Crystal record: SnSi5GeC5 (Pm)

SnSi5GeC5 was derived from SnSi5Ge6 (Pm; itself made from SiGe by substitution) by replacing 83.3% of the Ge by C in an ordered pattern.

Structure relaxed by PBEsol in our DFT code. Relaxed separately: the machine-learned potential PET-MAD-S 1.6.

Computing times, on virtual CPUs of a shared Intel Xeon (Granite Rapids) server
Method | k-points | One run
PBEsol (our DFT code) | 5×8×3 | 65 s on 1 CPU
LAK (VASP) | 5×8×3 | not given
PET-MAD-S 1.6 | n/a | under 1 s on 1 CPU
One run is the wall time to compute the 12-atom cell from scratch, at fixed geometry with those k-points, plus any analysis of its bands, orbitals and charges, which differs between methods.

The density of states is a broadened average over interpolated bands, and can be 20% or more from the value at the Fermi level itself. The formation energy's elemental references include diamond-cubic C.

The crystal is monoclinic, Pm (No. 6), with a = 5.759 Å, b = 3.224 Å, c = 8.158 Å, β = 90.3°. Its sites are Si 1a (0.000, 0, 0.986), 1b (0.505, 1/2, 0.039), 1a (0.665, 0, 0.346), 1b (0.866, 1/2, 0.654), 1a (0.297, 0, 0.644); C 1b (0.162, 1/2, 0.057), 1a (0.672, 0, 0.107), 1b (0.813, 1/2, 0.425), 1a (0.000, 0, 0.740), 1a (0.352, 0, 0.418); Ge 1b (0.514, 1/2, 0.764); Sn 1b (0.155, 1/2, 0.320).

Formation energy (eV/atom): PBEsol gives 0.215, PET-MAD-S 1.6 gives 0.190
Volume per atom (Å³): PBEsol gives 12.62, PET-MAD-S 1.6 gives 12.66
Bulk modulus (GPa): PBEsol gives 161, PET-MAD-S 1.6 gives 168
Density of states within 0.4 eV of E_F (states/eV per atom): PBEsol gives 0.08
Shear modulus (GPa): PBEsol gives 105, PET-MAD-S 1.6 gives 125

It has no band gap in PBEsol.

At 0 K, PBEsol finds no imaginary vibration at the zone centre. In PBEsol it is unstable against its elements.